Relaxed structures from a DFT study of C on Al's site in Al2O3 (R-3c)

They can include metastable forms and reference structures, such as a clean host or a free molecule. Learned potentials proposed many of the starting structures, and made any amorphous part.

A periodic cell (Al31CO48, charge -4, net moment 1 μB), relaxed in DD-RSH-CAM:
80
Lattice="-4.7595 -8.2436 0 -9.5189 0 0 -4.7595 -2.7479 -8.6638" pbc="T T T"
Al -14.276 -8.262 -8.454
Al -9.732 -8.06 -8.469
Al -7.149 -4.164 -8.434
Al -11.837 -4.148 -8.432
O -15.878 -8.337 -7.651
O -11.425 -8.25 -7.69
O -13.541 -4.317 -7.737
O -6.442 -2.616 -7.739
O -13.384 -9.646 -7.641
O -13.599 -6.768 -7.626
O -8.769 -6.645 -7.641
O -10.969 -5.517 -7.588
O -6.241 -5.511 -7.566
O -8.777 -4.227 -7.607
O -11.033 -2.742 -7.581
C -8.514 -9.857 -7.486
O -9.341 -8.906 -7.052
Al -12 -6.866 -6.738
Al -7.097 -6.939 -6.742
Al -9.449 -2.752 -6.746
Al -11.768 -9.661 -6.283
Al -9.506 -5.524 -6.287
Al -14.316 -5.39 -6.277
Al -16.63 -9.834 -6.174
O -12.609 -5.597 -5.501
O -8.017 -2.819 -5.515
O -14.963 -9.797 -5.431
O -12.615 -8.151 -5.446
O -7.782 -8.146 -5.427
O -15.18 -6.87 -5.445
O -10.429 -6.903 -5.445
O -7.871 -5.64 -5.418
O -10.214 -4.07 -5.398
O -5.513 -4.123 -5.289
O -10.407 -9.742 -5.16
O -12.693 -2.81 -5.185
Al -9.455 -8.323 -4.74
Al -7.124 -4.147 -4.578
Al -11.88 -4.2 -4.532
Al -14.252 -8.268 -4.404
Al -4.755 -2.801 -4.229
Al -11.87 -6.947 -4.12
Al -7.117 -6.91 -4.125
Al -9.506 -2.784 -4.123
O -6.264 -8.27 -3.366
O -13.478 -6.942 -3.383
O -8.728 -1.379 -3.396
O -8.806 -7.001 -3.302
O -11.148 -5.421 -3.289
O -8.589 -4.178 -3.296
O -4.009 -1.276 -3.26
O -11.02 -8.235 -3.17
O -6.412 -5.468 -3.187
O -3.819 -4.188 -3.205
O -11.094 -2.885 -3.167
O -6.43 -2.923 -3.227
Al -4.704 -5.671 -2.424
Al -9.516 -5.537 -2.442
Al -7.247 -1.374 -2.429
Al -2.29 -1.309 -2.437
Al -9.536 -8.297 -2.03
Al -7.113 -4.142 -1.984
Al -11.926 -4.119 -1.935
O -7.886 -8.36 -1.152
O -10.236 -6.778 -1.119
O -12.819 -5.506 -1.096
O -8.1 -5.509 -1.148
O -10.255 -4.261 -1.118
O -5.501 -4.182 -1.092
O -7.87 -2.703 -1.138
O -3.09 -2.628 -1.092
O -5.665 -1.406 -1.099
O -12.588 -8.432 -1.001
O -5.502 -6.719 -0.963
O -10.44 -1.383 -0.966
Al -7.223 -6.876 -0.271
Al -9.493 -2.818 -0.265
Al -4.729 -2.705 -0.27
Al -11.858 -6.87 -0.22
Al -9.497 -0.03 -0.07

A periodic cell (Al31CO48, charge -5), relaxed in DD-RSH-CAM:
80
Lattice="-4.7595 -8.2436 0 -9.5189 0 0 -4.7595 -2.7479 -8.6638" pbc="T T T"
Al -14.255 -2.775 -8.625
Al -14.257 -8.271 -8.479
Al -9.619 -8.184 -8.395
Al -7.158 -4.171 -8.446
Al -11.827 -4.121 -8.417
O -13.395 -9.662 -7.66
O -15.829 -8.295 -7.672
O -11.431 -8.276 -7.721
O -13.534 -4.349 -7.716
O -6.465 -2.625 -7.723
O -13.583 -6.782 -7.644
O -8.73 -6.677 -7.635
O -10.957 -5.528 -7.592
O -6.234 -5.505 -7.561
O -8.779 -4.244 -7.604
C -8.571 -9.737 -7.539
O -11.043 -2.742 -7.539
O -9.466 -8.857 -6.804
Al -11.994 -6.887 -6.758
Al -7.053 -6.936 -6.738
Al -9.448 -2.75 -6.744
Al -16.656 -9.871 -6.253
Al -11.75 -9.682 -6.289
Al -9.493 -5.528 -6.288
Al -14.306 -5.386 -6.271
O -12.608 -8.154 -5.457
O -12.603 -5.601 -5.517
O -8.029 -2.827 -5.509
O -14.972 -9.793 -5.44
O -7.709 -8.143 -5.435
O -15.155 -6.857 -5.448
O -10.424 -6.914 -5.449
O -7.865 -5.642 -5.414
O -10.217 -4.075 -5.403
O -5.517 -4.127 -5.281
O -12.71 -2.8 -5.206
O -10.514 -9.804 -5.039
Al -9.427 -8.426 -5.029
Al -11.889 -4.197 -4.563
Al -7.126 -4.152 -4.553
Al -14.255 -8.259 -4.409
Al -4.76 -2.815 -4.195
Al -11.853 -6.958 -4.113
Al -7.136 -6.913 -4.111
Al -9.505 -2.776 -4.133
O -6.256 -8.263 -3.363
O -13.481 -6.926 -3.404
O -8.727 -1.373 -3.395
O -8.793 -6.979 -3.277
O -11.139 -5.402 -3.322
O -8.595 -4.169 -3.3
O -4.002 -1.273 -3.282
O -6.41 -5.468 -3.186
O -3.823 -4.165 -3.234
O -6.428 -2.954 -3.179
O -11.099 -2.862 -3.183
O -11.081 -8.225 -3.107
Al -9.516 -5.531 -2.452
Al -4.704 -5.671 -2.408
Al -7.255 -1.375 -2.406
Al -2.3 -1.291 -2.444
Al -9.548 -8.281 -2.086
Al -7.093 -4.15 -1.952
Al -11.91 -4.088 -1.98
O -7.892 -8.365 -1.162
O -12.775 -5.468 -1.21
O -8.099 -5.501 -1.152
O -10.251 -6.756 -1.119
O -10.248 -4.237 -1.145
O -5.474 -4.237 -1.06
O -7.867 -2.693 -1.131
O -3.096 -2.629 -1.096
O -5.662 -1.41 -1.091
O -5.516 -6.738 -0.985
O -12.606 -8.401 -0.923
O -10.439 -1.375 -0.939
Al -7.217 -6.875 -0.285
Al -9.489 -2.817 -0.26
Al -4.74 -2.749 -0.271
Al -11.924 -6.749 -0.221

A periodic cell (Al31CO48, charge -2, atomic moments summing to 0.7 μB), relaxed in r2SCAN:
80
Lattice="-4.7595 -8.2436 0 -9.5189 0 0 -4.7595 -2.7479 -8.6638" pbc="T T T"
Al -9.628 -8.111 -8.466
Al -14.308 -8.246 -8.416
Al -11.932 -4.153 -8.396
Al -7.129 -4.102 -8.386
O -9.191 -10.553 -7.856
O -13.465 -9.593 -7.59
O -15.99 -8.384 -7.598
O -11.233 -8.32 -7.603
O -13.589 -6.854 -7.568
O -8.79 -6.718 -7.585
O -10.97 -5.521 -7.582
O -6.242 -5.504 -7.575
O -13.448 -4.497 -7.598
O -8.829 -4.227 -7.581
O -11.212 -2.632 -7.584
O -6.675 -2.604 -7.605
C -8.81 -9.551 -7.327
Al -11.964 -6.873 -6.73
Al -7.134 -6.878 -6.727
Al -9.518 -2.729 -6.736
Al -11.806 -9.684 -6.263
Al -9.534 -5.496 -6.259
Al -14.287 -5.364 -6.256
Al -16.678 -9.681 -6.135
O -15.005 -9.729 -5.391
O -12.619 -8.158 -5.403
O -7.845 -8.11 -5.376
O -15.197 -6.865 -5.415
O -10.442 -6.861 -5.407
O -12.626 -5.633 -5.383
O -7.885 -5.604 -5.412
O -10.25 -4.016 -5.405
O -8.085 -2.747 -5.394
O -10.269 -9.64 -5.345
O -5.528 -4.082 -5.303
O -12.703 -2.762 -5.254
Al -14.267 -8.235 -4.577
Al -9.517 -8.232 -4.562
Al -7.139 -4.118 -4.572
Al -11.89 -4.148 -4.531
Al -4.757 -2.75 -4.299
Al -11.902 -6.884 -4.1
Al -7.134 -6.867 -4.092
Al -9.518 -2.743 -4.08
O -8.795 -6.97 -3.258
O -8.61 -4.129 -3.253
O -6.414 -2.856 -3.258
O -10.985 -8.219 -3.216
O -6.213 -8.247 -3.244
O -13.553 -6.985 -3.241
O -11.165 -5.402 -3.23
O -6.44 -5.401 -3.218
O -3.826 -4.139 -3.212
O -11.125 -2.872 -3.175
O -8.795 -1.256 -3.239
O -4.038 -1.265 -3.248
Al -9.51 -5.496 -2.401
Al -4.773 -5.497 -2.434
Al -7.135 -1.389 -2.418
Al -2.393 -1.379 -2.401
Al -9.517 -8.269 -1.961
Al -7.144 -4.122 -1.952
Al -14.295 -8.237 -1.894
Al -11.915 -4.121 -1.91
O -12.605 -8.352 -1.107
O -7.896 -8.363 -1.133
O -10.228 -6.766 -1.112
O -5.538 -6.712 -1.119
O -12.834 -5.53 -1.051
O -8.075 -5.497 -1.098
O -10.266 -4.249 -1.065
O -5.49 -4.189 -1.095
O -7.867 -2.658 -1.133
O -3.112 -2.634 -1.069
O -10.442 -1.369 -1.056
O -5.692 -1.364 -1.075
Al -11.813 -6.887 -0.294
Al -7.199 -6.896 -0.222
Al -9.496 -2.768 -0.204
Al -4.758 -2.698 -0.233

A periodic cell (Al31CO48, charge -4, atomic moments summing to 0.6 μB), relaxed in r2SCAN:
80
Lattice="-4.7595 -8.2436 0 -9.5189 0 0 -4.7595 -2.7479 -8.6638" pbc="T T T"
Al -14.301 -8.242 -8.449
Al -9.542 -8.208 -8.443
Al -7.191 -4.152 -8.438
Al -11.727 -4.053 -8.445
O -8.581 -9.605 -7.727
O -6.465 -2.606 -7.72
O -10.963 -2.471 -7.719
O -13.343 -9.576 -7.624
O -15.947 -8.315 -7.63
O -11.168 -8.33 -7.578
O -13.573 -6.817 -7.627
O -8.802 -6.762 -7.608
O -10.933 -5.569 -7.638
O -6.367 -5.56 -7.593
O -8.822 -4.228 -7.599
C -13.751 -4.174 -7.502
O -12.547 -3.89 -6.906
Al -11.971 -6.894 -6.733
Al -7.18 -6.914 -6.739
Al -9.48 -2.672 -6.746
Al -16.763 -9.692 -6.288
Al -11.793 -9.654 -6.277
Al -9.553 -5.495 -6.289
Al -14.443 -5.443 -6.208
O -15.026 -9.728 -5.456
O -7.958 -8.124 -5.508
O -10.286 -4.005 -5.454
O -8.054 -2.783 -5.501
O -12.642 -8.171 -5.443
O -15.267 -6.887 -5.433
O -10.465 -6.853 -5.424
O -12.699 -5.705 -5.423
O -7.93 -5.605 -5.409
O -10.328 -9.657 -5.298
O -5.569 -4.091 -5.233
O -12.739 -2.535 -5.105
Al -12.024 -4.125 -4.781
Al -9.555 -8.244 -4.571
Al -7.186 -4.111 -4.55
Al -14.308 -8.262 -4.411
Al -4.805 -2.719 -4.219
Al -11.947 -6.87 -4.119
Al -7.175 -6.873 -4.125
Al -9.586 -2.741 -4.126
O -6.345 -8.248 -3.386
O -13.55 -6.942 -3.35
O -8.786 -1.346 -3.374
O -8.835 -6.953 -3.292
O -11.18 -5.364 -3.309
O -8.632 -4.124 -3.287
O -3.868 -4.135 -3.273
O -11.046 -8.197 -3.19
O -6.466 -5.432 -3.186
O -11.125 -2.827 -3.167
O -6.463 -2.842 -3.216
O -4.089 -1.211 -3.205
Al -4.755 -5.611 -2.442
Al -9.556 -5.475 -2.447
Al -7.306 -1.325 -2.418
Al -2.33 -1.293 -2.433
Al -9.551 -8.255 -1.967
Al -11.933 -4.084 -2.04
Al -7.131 -4.098 -1.947
O -7.919 -8.323 -1.122
O -10.241 -6.717 -1.148
O -12.814 -5.47 -1.149
O -8.075 -5.474 -1.117
O -10.272 -4.231 -1.113
O -5.493 -4.249 -1.102
O -7.884 -2.64 -1.088
O -3.146 -2.632 -1.108
O -5.668 -1.384 -1.089
O -12.606 -8.343 -0.994
O -5.494 -6.761 -0.992
O -10.502 -1.369 -1.002
Al -11.864 -6.799 -0.276
Al -7.202 -6.849 -0.261
Al -4.759 -2.775 -0.279
Al -9.541 -2.781 -0.205
Al -14.303 -8.244 -0.074
